Computed properties of GeZrO3 (I4/m)

The starting structure is that of PbTiO3 (I4/m), with Ti replaced by Zr and Pb replaced by Ge.

Method
Structure relaxed by rev-vdW-DF2 in the program VASP. Also run on that structure: the hybrid HSE06@PBE (GPAW). Relaxed separately: r2SCAN+rVV10 (VASP).

Computing times, on virtual CPUs of a shared server
Method | k-points | One run
rev-vdW-DF2 (VASP) | 6×6×6 | not given
r2SCAN+rVV10 (VASP) | 6×6×6 | not given
HSE06@PBE (GPAW) | 3×3×3 | 11 min on 8 CPUs
One run is the wall time to compute the 20-atom cell from scratch, at fixed geometry with those k-points, plus any analysis of its bands, orbitals and charges, which differs between methods.

A machine-learned potential finds that this structure, once disturbed, distorts and gains at least 80 meV per atom. The HSE06@PBE k-mesh misses a band edge, which was reached by a step of 0.25 eV along the rev-vdW-DF2 bands.

Properties
Property | Method and value
Band gap (eV) | rev-vdW-DF2 gives 1.96, HSE06@PBE gives 3.04, r2SCAN+rVV10 gives 2.11
Formation energy (eV/atom) | rev-vdW-DF2 gives −2.515, r2SCAN+rVV10 gives −2.554
Volume per atom (Å³) | rev-vdW-DF2 gives 15.95, r2SCAN+rVV10 gives 15.35
Harmonic-mean electron mass (m_e) | rev-vdW-DF2 gives 0.458, r2SCAN+rVV10 gives 0.449
Harmonic-mean hole mass (m_e) | rev-vdW-DF2 gives 1.66

In rev-vdW-DF2 the gap is direct; the valence edge is mainly O p and Ge s; the conduction edge is mainly Ge p.

Structure
data_GeZrO3
_symmetry_space_group_name_H-M 'I4/m'
_symmetry_Int_Tables_number 87
_cell_length_a 12.793
_cell_length_b 12.793
_cell_length_c 3.898
_cell_angle_alpha 90
_cell_angle_beta 90
_cell_angle_gamma 90
loop_
_atom_site_label
_atom_site_fract_x
_atom_site_fract_y
_atom_site_fract_z
O1 0.4697 0.1024 0
O2 0.2244 0.0629 0
O3 0.1769 0.3 0
Ge1 0.3121 0.3519 0
Zr1 0.0273 0.3464 0

Zr has 6 O at 1.94 to 2.54 Å.